Relaxed structures: MoCuAl10

One point defect at a time was put into MoCuAl10: Al vacancy (next to 10 Al, 1 Cu and 1 Mo); Al vacancy (next to 9 Al and 3 Cu). The perfect cell has 36 atoms. Its lattice was held, and the atoms relaxed.

MoCuAl10 (P-1), relaxed in r2SCAN:
{"group": "P-1", "cell": {"a": 4.892, "b": 4.892, "c": 9.267, "alpha": 74.69, "beta": 74.69, "gamma": 60.0}, "sites": [["Al", "2i", 0.0938, 0.7501, 0.7499], ["Al", "2i", 0.1693, 0.1694, 0.4922], ["Al", "2i", 0.2496, 0.5938, 0.2501], ["Al", "2i", 0.333, 0.3331, 0.0007], ["Al", "2i", 0.4066, 0.0934, 0.7498], ["Cu", "1h", 0.5, 0.5, 0.5], ["Mo", "1a", 0, 0, 0]]}

MoCuAl10 (P-1), relaxed in PBEsol:
{"group": "P-1", "cell": {"a": 4.923, "b": 4.923, "c": 9.214, "alpha": 74.51, "beta": 74.51, "gamma": 60.0}, "sites": [["Al", "2i", 0.096, 0.7506, 0.7498], ["Al", "2i", 0.1696, 0.1698, 0.4909], ["Al", "2i", 0.2491, 0.5965, 0.2502], ["Al", "2i", 0.3329, 0.333, 0.0012], ["Al", "2i", 0.404, 0.0956, 0.7498], ["Cu", "1h", 0.5, 0.5, 0.5], ["Mo", "1a", 0, 0, 0]]}

A neutral Al vacancy (next to 10 Al, 1 Cu and 1 Mo) in MoCuAl10 (P-1), 36-atom cell, relaxed in r2SCAN:
35
Lattice="-7.3385 4.2369 0 7.3385 4.2369 0 -2.4462 -1.4123 -8.826" pbc="T T T"
Mo -4.87 2.814 -8.795
Al -2.45 4.245 -8.807
Mo -2.371 7.04 -8.695
Al -0.823 1.459 -6.664
Al 1.596 2.805 -6.65
Al -3.199 0.013 -6.603
Al -5.698 1.418 -6.637
Al -8.117 2.785 -6.599
Al -3.281 2.783 -6.594
Al -5.638 4.244 -6.617
Al -0.739 4.244 -6.616
Al -3.293 5.735 -6.547
Al -0.019 0.054 -4.46
Cu -2.383 1.455 -4.479
Al -2.478 4.249 -4.486
Al 2.451 4.224 -4.494
Cu 2.389 1.381 -4.443
Cu -0.164 5.815 -4.355
Al -4.961 2.768 -4.318
Al 0.021 2.846 -4.341
Al 4.897 2.942 -4.246
Al 3.383 5.522 -2.268
Al 0.751 1.311 -2.164
Al -1.681 2.777 -2.235
Al 3.167 2.755 -2.231
Al -4.083 4.223 -2.206
Al 0.845 4.327 -2.237
Al -1.656 5.548 -2.199
Al 0.611 7.134 -2.168
Al -2.371 1.352 -0.067
Al 4.959 2.868 -0.074
Mo 2.48 4.218 -0.068
Al 0.008 2.819 -0.024
Al -4.862 5.631 -0.004
Al 2.483 7.014 -0.031

A neutral Al vacancy (next to 10 Al, 1 Cu and 1 Mo) in MoCuAl10 (P-1), 36-atom cell, relaxed in PBEsol:
35
Lattice="-7.3847 4.2635 0 7.3847 4.2635 0 -2.4616 -1.4212 -8.7651" pbc="T T T"
Mo -4.9 2.819 -8.73
Al -2.476 4.272 -8.731
Mo -2.384 7.086 -8.62
Al -5.73 1.413 -6.602
Al -0.816 1.489 -6.638
Al -8.158 2.785 -6.556
Al 1.59 2.812 -6.618
Al -5.654 4.254 -6.575
Al -0.727 4.278 -6.57
Al -3.181 0.02 -6.548
Al -3.32 2.775 -6.531
Al -3.33 5.815 -6.473
Al -0.003 0.085 -4.459
Cu -2.264 1.519 -4.454
Al 2.487 4.207 -4.495
Al -2.521 4.279 -4.467
Cu -5.036 5.61 -4.397
Al 0.046 2.91 -4.29
Cu -0.263 5.875 -4.305
Al -5.057 2.708 -4.227
Al 4.967 3.071 -4.147
Al 3.53 5.448 -2.297
Al 3.166 2.734 -2.226
Al -1.675 2.795 -2.208
Al -4.116 4.228 -2.203
Al 0.902 4.449 -2.241
Al -1.713 5.541 -2.179
Al 0.42 7.228 -2.157
Al 0.744 1.316 -2.136
Al -2.362 1.362 -0.059
Al 5.005 2.903 -0.103
Mo 2.507 4.236 -0.084
Al 2.486 7.023 -0.075
Al 0.024 2.859 -0.031
Al -4.886 5.647 -0.004

A neutral Al vacancy (next to 9 Al and 3 Cu) in MoCuAl10 (P-1), 36-atom cell, relaxed in r2SCAN:
35
Lattice="-7.3385 4.2369 0 7.3385 4.2369 0 -2.4462 -1.4123 -8.826" pbc="T T T"
Al -0.002 0.001 -8.825
Mo 0.013 2.831 -8.803
Al -2.447 4.241 -8.818
Al -3.218 -0.021 -6.631
Al -5.712 1.462 -6.644
Al -0.865 1.485 -6.605
Al -8.192 2.751 -6.612
Al -3.264 2.827 -6.572
Al 1.601 2.787 -6.623
Al -5.623 4.237 -6.62
Al -0.818 4.24 -6.558
Al -3.258 5.646 -6.564
Al 0.001 0.005 -4.508
Al 2.445 4.233 -4.476
Cu -2.476 1.216 -4.417
Cu 2.303 1.522 -4.397
Cu 0.17 5.713 -4.432
Al -4.808 2.871 -4.337
Al -0.082 2.885 -4.33
Al -2.448 6.954 -4.335
Al -1.727 2.821 -2.254
Al -1.575 5.565 -2.25
Al 0.815 1.388 -2.202
Al 3.208 2.831 -2.193
Al -4.04 4.321 -2.248
Al 0.855 4.29 -2.194
Al 5.733 4.257 -2.215
Al 3.285 5.595 -2.202
Al 0.776 7.073 -2.213
Mo -0.006 0.008 -0.008
Al -2.443 1.414 -0.016
Al -0.017 2.847 0
Mo -2.451 4.232 -0.028
Al -2.42 7.049 -0.002
Al 2.438 7.058 -0.001

A neutral Al vacancy (next to 9 Al and 3 Cu) in MoCuAl10 (P-1), 36-atom cell, relaxed in PBEsol:
35
Lattice="-7.3847 4.2635 0 7.3847 4.2635 0 -2.4616 -1.4212 -8.7651" pbc="T T T"
Al -0.004 0.002 -8.758
Al -2.461 4.269 -8.757
Mo 0.015 2.852 -8.732
Al -3.227 -0.031 -6.586
Al -5.748 1.485 -6.601
Al -0.882 1.511 -6.556
Al -8.253 2.753 -6.566
Al 1.603 2.794 -6.575
Al -5.64 4.263 -6.575
Al -3.282 2.849 -6.518
Al -0.826 4.268 -6.503
Al -3.275 5.674 -6.508
Al 0.003 0.007 -4.497
Al 2.458 4.26 -4.456
Cu -2.519 1.206 -4.388
Cu 2.318 1.56 -4.362
Cu 0.196 5.739 -4.403
Al -4.817 2.903 -4.296
Al -0.102 2.916 -4.286
Al -2.464 6.976 -4.292
Al -1.774 2.835 -2.254
Al 0.815 1.393 -2.191
Al 3.217 2.857 -2.168
Al 0.875 4.323 -2.172
Al 5.776 4.286 -2.208
Al -4.053 4.377 -2.242
Al -1.565 5.571 -2.249
Al 3.303 5.615 -2.182
Al 0.777 7.123 -2.205
Mo -0.009 0.006 -0.014
Al -2.457 1.42 -0.015
Al -0.024 2.868 -0.003
Mo -2.464 4.256 -0.033
Al -2.428 7.089 -0.005
Al 2.454 7.103 -0.005
